Orthorhombic Ni8Zn3Hg3Ge2 from first principles

This crystal was derived from Ni4Zn3Ge (I4/mmm) by replacing 50% of the Zn by Hg in an ordered pattern.

The geometry is from r2SCAN (VASP, 500 eV cutoff) under symmetry constraints. Values from PBEsol (VASP) follow a separate relaxation.

Computing times, on virtual CPUs of a shared Intel Xeon server
Method | k-points | One run
r2SCAN (VASP) | 6×6×6 | 4.8 min on 16 CPUs
PBEsol (VASP) | 6×6×6 | 2.8 min on 6 CPUs
OFR2 (VASP) | 6×6×6 | 3.7 min on 16 CPUs
LAK (VASP) | 6×6×6 | 5.9 min on 16 CPUs
HSE06 (VASP) | 6×6×6 | 4.7 h on 16 CPUs
One run is the wall time to compute the 16-atom cell from scratch, at fixed geometry with those k-points, plus any analysis of its bands, orbitals and charges, which differs between methods. HSE06 (VASP) takes its exact exchange from every second k-point along each axis.

The cell's proportions changed by 31% as it relaxed. A machine-learned potential finds that this structure, once disturbed, distorts and gains at least 26 meV per atom. The properties listed below are for a state with no moment on Ni. Optical values are for the mean permittivity over polarisations, from direct transitions, broadened by 0.1 eV or more, and lack excitons, local fields and phonons. They have a k-mesh of their own (8×8×8), which can leave them a few per cent off. Free electrons have Gaussian fillings of 0.2 eV here, and an assumed damping of 0.1 eV. In tests on known metals, the reflectance of orange or red light was typically 5 points off, but up to 30 in coloured ones such as copper and gold.

The crystal is orthorhombic (Amm2). Its primitive cell in extended XYZ format, in Å:
16
Lattice="4.3709 4.3709 0 4.3896 -4.3896 0 -2.1855 -2.1855 -5.5566" pbc="T T T"
Ni 1.949 -4.393 -4.116
Ni 2.441 0.004 -4.116
Ni 4.382 -2.165 -1.391
Ni 4.379 2.146 -1.391
Ni 4.393 -1.949 -4.116
Ni -0.004 -2.441 -4.116
Ni 6.536 -0.011 -1.391
Ni 2.225 -0.008 -1.391
Hg 2.185 2.185 -5.537
Hg 2.195 -2.195 -5.468
Hg 0 0 -2.965
Zn 2.195 -2.195 -2.754
Zn 2.185 2.185 -2.799
Zn 4.38 -0.009 -2.641
Ge 2.195 -2.195 -0.069
Ge 2.185 2.185 -0.191

Method | Formation energy (eV/atom) | Volume per atom (Å³) | Reflectance at 589 nm (%) | Refractive index at 589 nm
r2SCAN | 0.028 | 13.33 | 51.3 | 2.14
PBEsol | −0.059 | 13.12 | 49.0 | 2.24

It has no band gap in r2SCAN, and the states at the Fermi level are mainly Ni d. It has none in HSE06 either. LAK in the program VASP disagrees on the formation energy, giving 0.208 eV/atom.

At 0 K, the machine-learned potential PET-OMat-S finds it unstable, with imaginary vibration at the zone centre (down to 28i cm⁻¹). In r2SCAN it is unstable against its elements.